Computed properties of MgSc2Zr (P4mm)

MgSc2Zr was modelled from MgHf2Zr (P4mm) by replacing Hf by Sc.

Method
We optimised the atoms and lattice with plane-wave r2SCAN in our DFT code, keeping the symmetry. For comparison we relaxed it with PBEsol (our DFT code).

Computing times, on virtual CPUs of a shared AMD EPYC server
Method | k-points | One run
r2SCAN (our DFT code) | 11×11×4 | 35 s on 1 CPU
PBEsol (our DFT code) | 11×11×4 | 23 s on 1 CPU
r2SCAN-L (VASP) | 11×11×4 | not given
LAK (VASP) | 11×11×4 | not given
sX-LDA (VASP) | 10×10×4 | not given
HSE06 (our DFT code) | 9×9×3 | 57 s on 2 CPUs
One run is the wall time to compute the 4-atom cell from scratch, at fixed geometry with those k-points, plus any analysis of its bands, orbitals and charges, which differs between methods. sX-LDA (VASP) takes its exact exchange from every second k-point along each axis.

The plasma energy is the unscreened one, from the bands' slopes on the Fermi surface, which was sampled on a fine grid of its own, and not on the k-mesh. It is not the plasmon's energy, which is shifted by transitions between bands. Among metals that have been measured, Drude fits to optical data mostly come within 10% of such values for simple and noble metals. They are up to about 40% lower for transition metals and their compounds, and lower still for strongly correlated ones. The mean over directions is a root mean square, and can be far from the value in any one direction: here the values in the basal plane and along c differ by a factor of up to 1.8. The resistivity is only the part that phonons cause in a perfect, ordered crystal, by the Boltzmann equation with harmonic phonons and no thermal expansion. In tests, half of 74 compounds measured 1.1 to 2 times r2SCAN's value, or 1.2 to 2.1 times PBEsol's, in part from their defects. A quarter measured more, carbides often several times as much, and a few about a third less than was computed. The mean over directions is the inverse of the mean conductivity, and is near a polycrystal's value.

Properties
Property | r2SCAN | PBEsol
Formation energy (eV/atom) | 0.005 | 0.010
Volume per atom (Å³) | 23.73 | 22.76
Resistivity from phonons at 300 K (mean over directions), in μΩ cm | 53.1 | 57.8
Drude plasma energy (mean over directions), in eV | 2.82 | 2.82

It has no band gap in r2SCAN, and the states at the Fermi level are mainly Sc d and Zr d. It has none in sX-LDA or HSE06 either.

Stability
At 0 K, r2SCAN finds no imaginary vibration in a supercell of 128 atoms.

Structure
The crystal is tetragonal (P4mm). Its primitive cell in JSON:
{"lattice_angstrom": [[3.2288, 0.0, 0.0], [0.0, 3.2288, 0.0], [0.0, 0.0, 9.1054]], "species": ["Mg", "Zr", "Sc", "Sc"], "fractional": [[0.0, 0.0, 0.9942], [0.5, 0.5, 0.7464], [0.0, 0.0, 0.5088], [0.5, 0.5, 0.2421]]}